Relaxed structures: MnSn

Films of MnSn with (10-10) faces were cut to different thicknesses. Each has the bulk's composition, and bare surfaces. The in-plane lattice was held at the bulk's, and all atoms relaxed.

MnSn (P6/mmm), spin-polarized, relaxed in r2SCAN:
{"group": "P6/mmm", "cell": {"a": 5.38, "c": 4.54}, "sites": [["Mn", "3f", 0, 0.5, 0], ["Sn", "1a", 0, 0, 0], ["Sn", "2d", "1/3", "2/3", 0.5]]}

MnSn (P6/mmm), spin-polarized, relaxed in PBEsol:
{"group": "P6/mmm", "cell": {"a": 5.314, "c": 4.393}, "sites": [["Mn", "3f", 0, 0.5, 0], ["Sn", "1a", 0, 0, 0], ["Sn", "2d", "1/3", "2/3", 0.5]]}

The (10-10) surface of MnSn (P6/mmm), 7.7 Å film, spin-polarized, relaxed in r2SCAN:
10
Lattice="5.3804 0 0 0 4.5389 0 0 0 19.1366" pbc="T T F"
Sn 2.69 2.269 6.273
Mn 1.392 0 7.158
Mn 3.988 0 7.158
Sn 0 2.269 7.903
Mn 0 0 9.568
Sn 2.69 0 9.568
Sn 0 2.269 11.234
Mn 1.392 0 11.978
Mn 3.988 0 11.978
Sn 2.69 2.269 12.863

The (10-10) surface of MnSn (P6/mmm), 7.7 Å film, spin-polarized, relaxed in PBEsol:
10
Lattice="5.3143 0 0 0 4.3927 0 0 0 19.1366" pbc="T T F"
Sn 2.657 2.196 6.515
Mn 1.364 0 7.293
Mn 3.95 0 7.293
Sn 0 2.196 8.004
Mn 0 0 9.568
Sn 2.657 0 9.568
Sn 0 2.196 11.133
Mn 1.364 0 11.844
Mn 3.95 0 11.844
Sn 2.657 2.196 12.621

The (10-10) surface of MnSn (P6/mmm), 12.3 Å film, spin-polarized, relaxed in r2SCAN:
16
Lattice="5.3804 0 0 0 4.5389 0 0 0 23.739" pbc="T T F"
Sn 2.69 2.269 6.215
Mn 1.39 0 7.094
Mn 3.99 0 7.094
Sn 0 2.269 7.84
Mn 0 0 9.505
Sn 2.69 0 9.509
Sn 0 2.269 11.079
Mn 1.345 0 11.869
Mn 4.035 0 11.869
Sn 2.69 2.269 12.66
Sn 0 0 14.23
Mn 2.69 0 14.234
Sn 2.69 2.269 15.899
Mn 1.3 0 16.645
Mn 4.08 0 16.645
Sn 0 2.269 17.524

The (10-10) surface of MnSn (P6/mmm), 12.3 Å film, spin-polarized, relaxed in PBEsol:
16
Lattice="5.3143 0 0 0 4.3927 0 0 0 23.739" pbc="T T F"
Sn 2.657 2.196 6.586
Mn 1.395 0 7.346
Mn 3.919 0 7.346
Sn 0 2.196 7.985
Mn 0 0 9.513
Sn 2.657 0 9.637
Sn 0 2.196 11.076
Mn 1.329 0 11.869
Mn 3.986 0 11.869
Sn 2.657 2.196 12.663
Sn 0 0 14.102
Mn 2.657 0 14.226
Sn 2.657 2.196 15.754
Mn 1.262 0 16.393
Mn 4.052 0 16.393
Sn 0 2.196 17.153

The (10-10) surface of MnSn (P6/mmm), 16.9 Å film, spin-polarized, relaxed in r2SCAN:
22
Lattice="5.3804 0 0 0 4.5389 0 0 0 28.3414" pbc="T T F"
Sn 2.69 2.269 6.159
Mn 1.389 0 7.042
Mn 3.991 0 7.042
Sn 0 2.269 7.787
Mn 0 0 9.461
Sn 2.69 0 9.454
Sn 0 2.269 11.02
Mn 1.355 0 11.819
Mn 4.025 0 11.819
Sn 2.69 2.269 12.605
Sn 0 0 14.171
Mn 2.69 0 14.171
Sn 2.69 2.269 15.737
Mn 1.355 0 16.522
Mn 4.025 0 16.522
Sn 0 2.269 17.321
Mn 0 0 18.881
Sn 2.69 0 18.887
Sn 0 2.269 20.555
Mn 1.389 0 21.299
Mn 3.991 0 21.299
Sn 2.69 2.269 22.182

The (10-10) surface of MnSn (P6/mmm), 16.9 Å film, spin-polarized, relaxed in PBEsol:
22
Lattice="5.3143 0 0 0 4.3927 0 0 0 28.3414" pbc="T T F"
Sn 2.657 2.196 6.59
Mn 1.396 0 7.352
Mn 3.918 0 7.352
Sn 0 2.196 7.989
Mn 0 0 9.513
Sn 2.657 0 9.647
Sn 0 2.196 11.081
Mn 1.314 0 11.879
Mn 4.001 0 11.879
Sn 2.657 2.196 12.638
Sn 0 0 14.171
Mn 2.657 0 14.171
Sn 2.657 2.196 15.703
Mn 1.314 0 16.462
Mn 4.001 0 16.462
Sn 0 2.196 17.261
Sn 2.657 0 18.694
Mn 0 0 18.829
Sn 0 2.196 20.353
Mn 1.396 0 20.99
Mn 3.918 0 20.99
Sn 2.657 2.196 21.752
